Relaxed structures: PtPdAgGa

In PtPdAgGa, a fraction x of the Ga atoms was replaced by In. Every composition used one cell of 12 atoms with 3 of these sites, and the atoms and the lattice relaxed.

PtPdAgGa (Cmm2), relaxed in PBEsol (our DFT code):
{"group": "Cmm2", "cell": {"a": 4.081, "b": 4.101, "c": 7.151}, "sites": [["Ag", "2b", 0, 0.5, 0.2786], ["Ga", "2b", 0, 0.5, 0.7831], ["Pd", "2a", 0, 0, 0.0023], ["Pt", "2a", 0, 0, 0.5601]]}

PtPdAgGa (Cmm2), relaxed in BEEF-vdW (VASP):
{"group": "Cmm2", "cell": {"a": 4.176, "b": 4.204, "c": 7.347}, "sites": [["Ag", "2b", 0, 0.5, 0.2791], ["Ga", "2b", 0, 0.5, 0.782], ["Pd", "2a", 0, 0, 0.9991], ["Pt", "2a", 0, 0, 0.564]]}

PtPdAgGa (Cmm2), relaxed in r2SCAN (our DFT code):
{"group": "Cmm2", "cell": {"a": 4.1, "b": 4.129, "c": 7.226}, "sites": [["Ag", "2b", 0, 0.5, 0.2786], ["Ga", "2b", 0, 0.5, 0.7824], ["Pd", "2a", 0, 0, 0.0001], ["Pt", "2a", 0, 0, 0.563]]}

PtPdAgGa (Cmm2), relaxed in HSE06 (our DFT code):
{"group": "Cmm2", "cell": {"a": 4.104, "b": 4.141, "c": 7.239}, "sites": [["Ag", "2b", 0, 0.5, 0.2792], ["Ga", "2b", 0, 0.5, 0.7822], ["Pd", "2a", 0, 0, 0.9983], ["Pt", "2a", 0, 0, 0.5644]]}

Pt3Pd3Ag3InGa2 (Cmm2), relaxed in BEEF-vdW (VASP):
{"group": "Cmm2", "cell": {"a": 4.267, "b": 12.74, "c": 7.375}, "sites": [["Ag", "2b", 0, 0.5, 0.7204], ["Ag", "4e", 0, 0.1663, 0.7206], ["Ga", "4e", 0, 0.1664, 0.2211], ["In", "2b", 0, 0.5, 0.2133], ["Pd", "2a", 0, 0, 0.9858], ["Pd", "4e", 0, 0.3275, 0.9958], ["Pt", "2a", 0, 0, 0.4489], ["Pt", "4e", 0, 0.3288, 0.4421]]}

Pt3Pd3Ag3InGa2 (Cmm2), relaxed in r2SCAN (our DFT code):
{"group": "Cmm2", "cell": {"a": 4.185, "b": 12.492, "c": 7.262}, "sites": [["Ag", "2b", 0, 0.5, 0.721], ["Ag", "4e", 0, 0.1663, 0.7212], ["Ga", "4e", 0, 0.1667, 0.2206], ["In", "2b", 0, 0.5, 0.2125], ["Pd", "2a", 0, 0, 0.9847], ["Pd", "4e", 0, 0.3275, 0.9946], ["Pt", "2a", 0, 0, 0.4499], ["Pt", "4e", 0, 0.3291, 0.4434]]}

Pt3Pd3Ag3InGa2 (Cmm2), relaxed in HSE06 (our DFT code):
{"group": "Cmm2", "cell": {"a": 4.201, "b": 12.521, "c": 7.256}, "sites": [["Ag", "2b", 0, 0.5, 0.7202], ["Ag", "4e", 0, 0.1662, 0.7207], ["Ga", "4e", 0, 0.1665, 0.2207], ["In", "2b", 0, 0.5, 0.2127], ["Pd", "2a", 0, 0, 0.9872], ["Pd", "4e", 0, 0.3275, 0.9967], ["Pt", "2a", 0, 0, 0.4476], ["Pt", "4e", 0, 0.3291, 0.4419]]}

Pt3Pd3Ag3In2Ga (Cmm2), relaxed in BEEF-vdW (VASP):
{"group": "Cmm2", "cell": {"a": 4.338, "b": 12.916, "c": 7.384}, "sites": [["Ag", "2b", 0, 0.5, 0.7208], ["Ag", "4e", 0, 0.1686, 0.7204], ["Ga", "2b", 0, 0.5, 0.2234], ["In", "4e", 0, 0.1667, 0.2157], ["Pd", "2a", 0, 0, 0.9862], ["Pd", "4e", 0, 0.3396, 0.9836], ["Pt", "2a", 0, 0, 0.4517], ["Pt", "4e", 0, 0.3391, 0.4531]]}

Pt3Pd3Ag3In2Ga (Cmm2), relaxed in r2SCAN (our DFT code):
{"group": "Cmm2", "cell": {"a": 4.247, "b": 12.638, "c": 7.291}, "sites": [["Ag", "2b", 0, 0.5, 0.7211], ["Ag", "4e", 0, 0.1686, 0.7211], ["Ga", "2b", 0, 0.5, 0.2234], ["In", "4e", 0, 0.1663, 0.2149], ["Pd", "2a", 0, 0, 0.9845], ["Pd", "4e", 0, 0.3396, 0.9824], ["Pt", "2a", 0, 0, 0.4529], ["Pt", "4e", 0, 0.3384, 0.4545]]}

PtPdAgIn (Cmm2), relaxed in PBEsol (our DFT code):
{"group": "Cmm2", "cell": {"a": 4.242, "b": 4.251, "c": 7.253}, "sites": [["Ag", "2b", 0, 0.5, 0.2787], ["In", "2b", 0, 0.5, 0.7836], ["Pd", "2a", 0, 0, 0.0266], ["Pt", "2a", 0, 0, 0.5352]]}

PtPdAgIn (Cmm2), relaxed in BEEF-vdW (VASP):
{"group": "Cmm2", "cell": {"a": 4.407, "b": 4.414, "c": 7.293}, "sites": [["Ag", "2b", 0, 0.5, 0.7207], ["In", "2b", 0, 0.5, 0.2175], ["Pd", "2a", 0, 0, 0.9771], ["Pt", "2a", 0, 0, 0.4605]]}

PtPdAgIn (Cmm2), relaxed in HSE06 (our DFT code):
{"group": "Cmm2", "cell": {"a": 4.332, "b": 4.343, "c": 7.164}, "sites": [["Ag", "2b", 0, 0.5, 0.2793], ["In", "2b", 0, 0.5, 0.7829], ["Pd", "2a", 0, 0, 0.0215], ["Pt", "2a", 0, 0, 0.5404]]}
